Fe4Pt3CuNi (Cm)

Fe4Pt3CuNi was derived from Fe4Pt3Pd2 (C2/m) by replacing Pd by Ni, then replacing 50% of the Ni by Cu in an ordered pattern.

The geometry is from PBEsol (VASP, 500 eV cutoff) under symmetry constraints. Single-point runs followed with r2SCAN (VASP). Values from the machine-learned potential PET-OMat-S follow a separate relaxation.

Computing times, on virtual CPUs of a shared Intel Xeon server
Method | k-points | One run
PBEsol (VASP) | 9×9×4 | not given
r2SCAN (VASP) | 9×9×4 | not given
PET-OMat-S | n/a | under 1 s on 1 CPU
PBEsol+DMFT (w2dynamics) | 10×10×10 | 25 min on 16 CPUs
One run is the wall time to compute the 9-atom cell from scratch, at fixed geometry with those k-points, plus any analysis of its bands, orbitals and charges, which differs between methods. DMFT's k-points and times are for primitive cells, which can have fewer atoms, and one run covers its bands and all the iterations of its loop.

The density of states is a broadened average over interpolated bands, and can be 20% or more from the value at the Fermi level itself. Bulk Fe4Pt3CuNi was computed with parallel spins. At its relaxed geometry under PBEsol, one antiparallel start ends about 75 meV per magnetic atom higher, and no other order was tried.

The crystal is monoclinic (Cm). Its primitive cell in extended XYZ format, in Å:
9
Lattice="4.1879 -1.8369 -0.1042 4.1879 1.8369 -0.1042 -2.4296 0 7.4612" pbc="T T T"
Fe -0.787 0 2.46
Fe 6.74 0 4.783
Fe 2.512 0 0.752
Fe 3.439 0 6.542
Cu 0.9 0 5.772
Ni 5.036 0 1.469
Pt 0.007 0 0.001
Pt 1.724 0 3.16
Pt 4.214 0 4.073

At 0 K, PET-OMat-S finds no imaginary vibration in a supercell of 72 atoms.

Property | PBEsol | PET-OMat-S | r2SCAN
Formation energy (eV/atom) | −0.112 | −0.141 | n/a
Spin moment per atom (μB) | 1.42 | n/a | 1.54
Volume per atom (Å³) | 12.65 | 13.19 | n/a
Bulk modulus (GPa) | n/a | 154 | n/a
Density of states within 0.4 eV of E_F (states/eV per atom) | 0.83 | n/a | 0.61

It has no band gap in PBEsol. The force field EAM has no result, as it relaxes the crystal to another structure. Dynamical mean-field theory (PBEsol+DMFT in w2dynamics; U = 6.6 eV and J = 0.82 eV on Fe d; U = 8.5 eV and J = 0.93 eV on Ni d) describes the paramagnet at 600 K. Such results depend on U and J. The paramagnet is a bad metal, in which d electrons of Fe scatter too strongly to form quasiparticles, so it has no mass enhancement. It has unscreened d moments of up to 2.4 μB.